Relaxed structures: La3As2S

Films of La3As2S were cut with (010) or (100) faces. Each has the bulk's composition, and bare surfaces. Indices refer to the conventional cell of the ordered crystal (Immm). On the cubic axes of the simpler crystal in which S and As aren't told apart, (010) is of the type {100} and (100) is of the type {110}. The in-plane lattice was held at the bulk's, and all atoms relaxed.

La3As2S (Immm), relaxed in PBEsol (VASP):
{"group": "Immm", "cell": {"a": 4.258, "b": 6.016, "c": 12.735}, "sites": [["As", "4j", 0, 0.5, 0.3325], ["La", "2a", 0, 0, 0], ["La", "4i", 0, 0, 0.3351], ["S", "2d", 0, 0.5, 0]]}

La3As2S (Immm), relaxed in GAM (VASP):
{"group": "Immm", "cell": {"a": 4.37, "b": 6.178, "c": 13.092}, "sites": [["As", "4j", 0, 0.5, 0.333], ["La", "2a", 0, 0, 0], ["La", "4i", 0, 0, 0.3357], ["S", "2d", 0, 0.5, 0]]}

La3As2S (Immm), relaxed in r2SCAN+SOC (our DFT code):
{"group": "Immm", "cell": {"a": 4.318, "b": 6.101, "c": 12.923}, "sites": [["As", "4j", 0, 0.5, 0.333], ["La", "2a", 0, 0, 0], ["La", "4i", 0, 0, 0.3337], ["S", "2d", 0, 0.5, 0]]}

The (010) surface of La3As2S (Immm), 9.0 Å film, relaxed in r2SCAN (our DFT code):
18
Lattice="12.9244 0 0 0 4.3179 0 0 0 19.0159" pbc="T T F"
As 4.278 0 6.408
As 8.647 0 6.408
S 0 0 6.473
La 2.162 2.159 6.575
La 6.462 2.159 6.571
La 10.762 2.159 6.575
La 0 0 9.508
La 4.33 0 9.508
La 8.594 0 9.508
As 2.168 2.159 9.508
S 6.462 2.159 9.508
As 10.757 2.159 9.508
La 2.162 2.159 12.441
La 6.462 2.159 12.445
La 10.762 2.159 12.441
S 0 0 12.543
As 4.278 0 12.608
As 8.647 0 12.608

The (010) surface of La3As2S (Immm), 9.0 Å film, relaxed in PBEsol (VASP):
18
Lattice="12.7349 0 0 0 4.2582 0 0 0 19.0159" pbc="T T F"
As 4.211 0 6.447
As 8.524 0 6.447
S 0 0 6.512
La 2.11 2.129 6.606
La 6.367 2.129 6.618
La 10.625 2.129 6.606
La 0 0 9.508
La 4.278 0 9.508
La 8.457 0 9.508
As 2.139 2.129 9.508
S 6.367 2.129 9.508
As 10.596 2.129 9.508
La 2.11 2.129 12.41
La 6.367 2.129 12.398
La 10.625 2.129 12.41
S 0 0 12.504
As 4.211 0 12.569
As 8.524 0 12.569

The (010) surface of La3As2S (Immm), 9.0 Å film, relaxed in GAM (VASP):
18
Lattice="13.092 0 0 0 4.3704 0 0 0 19.0159" pbc="T T F"
As 4.327 0 6.348
As 8.765 0 6.348
S 0 0 6.438
La 2.17 2.185 6.529
La 6.546 2.185 6.529
La 10.922 2.185 6.529
La 0 0 9.508
La 4.415 0 9.508
La 8.677 0 9.508
As 2.198 2.185 9.508
S 6.546 2.185 9.508
As 10.894 2.185 9.508
La 2.17 2.185 12.487
La 6.546 2.185 12.487
La 10.922 2.185 12.487
S 0 0 12.578
As 4.327 0 12.668
As 8.765 0 12.668

The (010) surface of La3As2S (Immm), 9.0 Å film, relaxed in r2SCAN+SOC (our DFT code):
18
Lattice="12.9231 0 0 0 4.3177 0 0 0 19.0159" pbc="T T F"
As 4.277 0 6.408
As 8.646 0 6.408
S 0 0 6.472
La 2.162 2.159 6.575
La 6.462 2.159 6.572
La 10.761 2.159 6.575
La 0 0 9.508
La 4.329 0 9.508
La 8.594 0 9.508
As 2.167 2.159 9.508
S 6.462 2.159 9.508
As 10.756 2.159 9.508
La 2.162 2.159 12.441
La 6.462 2.159 12.444
La 10.761 2.159 12.441
S 0 0 12.544
As 4.277 0 12.608
As 8.646 0 12.608

The (100) surface of La3As2S (Immm), 8.5 Å film, relaxed in r2SCAN (our DFT code):
24
Lattice="12.9244 0 0 0 6.1014 0 0 0 19.3893" pbc="T T F"
As 2.195 0 6.434
As 10.729 0 6.434
S 6.462 0 6.602
La 2.137 3.051 6.651
La 6.462 3.051 6.668
La 10.787 3.051 6.651
La 0 0 8.481
La 4.309 0 8.542
La 8.615 0 8.542
S 0 3.051 8.561
As 4.336 3.051 8.595
As 8.588 3.051 8.595
As 2.126 0 10.794
S 6.462 0 10.828
As 10.798 0 10.794
La 2.153 3.051 10.847
La 10.771 3.051 10.847
La 6.462 3.051 10.908
La 0 0 12.721
La 4.325 0 12.738
La 8.599 0 12.738
S 0 3.051 12.788
As 4.267 3.051 12.955
As 8.658 3.051 12.955

The (100) surface of La3As2S (Immm), 8.5 Å film, relaxed in PBEsol (VASP):
24
Lattice="12.7349 0 0 0 6.0165 0 0 0 19.3893" pbc="T T F"
As 2.167 0 6.478
As 10.568 0 6.478
S 6.367 0 6.624
La 2.096 3.008 6.687
La 6.367 3.008 6.683
La 10.639 3.008 6.687
La 0 0 8.516
La 4.265 0 8.571
La 8.47 0 8.571
S 0 3.008 8.587
As 4.272 3.008 8.613
As 8.463 3.008 8.613
As 2.095 0 10.776
S 6.367 0 10.802
As 10.639 0 10.776
La 2.103 3.008 10.818
La 10.632 3.008 10.818
La 6.367 3.008 10.873
La 0 0 12.706
La 4.272 0 12.702
La 8.463 0 12.702
S 0 3.008 12.766
As 4.2 3.008 12.911
As 8.534 3.008 12.911

The (100) surface of La3As2S (Immm), 8.5 Å film, relaxed in GAM (VASP):
24
Lattice="13.092 0 0 0 6.1778 0 0 0 19.3893" pbc="T T F"
As 2.219 0 6.408
As 10.873 0 6.408
S 6.546 0 6.605
La 2.155 3.089 6.588
La 6.546 3.089 6.58
La 10.937 3.089 6.588
La 0 0 8.473
La 4.387 0 8.526
La 8.705 0 8.526
S 0 3.089 8.516
As 4.391 3.089 8.532
As 8.701 3.089 8.532
As 2.155 0 10.858
S 6.546 0 10.874
As 10.937 0 10.858
La 2.159 3.089 10.863
La 6.546 3.089 10.916
La 10.933 3.089 10.863
La 0 0 12.809
La 4.391 0 12.801
La 8.701 0 12.801
S 0 3.089 12.785
As 4.327 3.089 12.981
As 8.765 3.089 12.981

The (100) surface of La3As2S (Immm), 8.5 Å film, relaxed in r2SCAN+SOC (our DFT code):
24
Lattice="12.9231 0 0 0 6.101 0 0 0 19.3893" pbc="T T F"
As 2.195 0 6.433
As 10.728 0 6.433
S 6.462 0 6.601
La 2.136 3.05 6.651
La 6.462 3.05 6.668
La 10.787 3.05 6.651
La 0 0 8.481
La 4.308 0 8.541
La 8.615 0 8.541
S 0 3.05 8.562
As 4.336 3.05 8.596
As 8.587 3.05 8.596
As 2.126 0 10.794
S 6.462 0 10.827
As 10.797 0 10.794
La 2.153 3.05 10.848
La 10.77 3.05 10.848
La 6.462 3.05 10.908
La 0 0 12.721
La 4.325 0 12.738
La 8.598 0 12.738
S 0 3.05 12.788
As 4.266 3.05 12.957
As 8.657 3.05 12.957
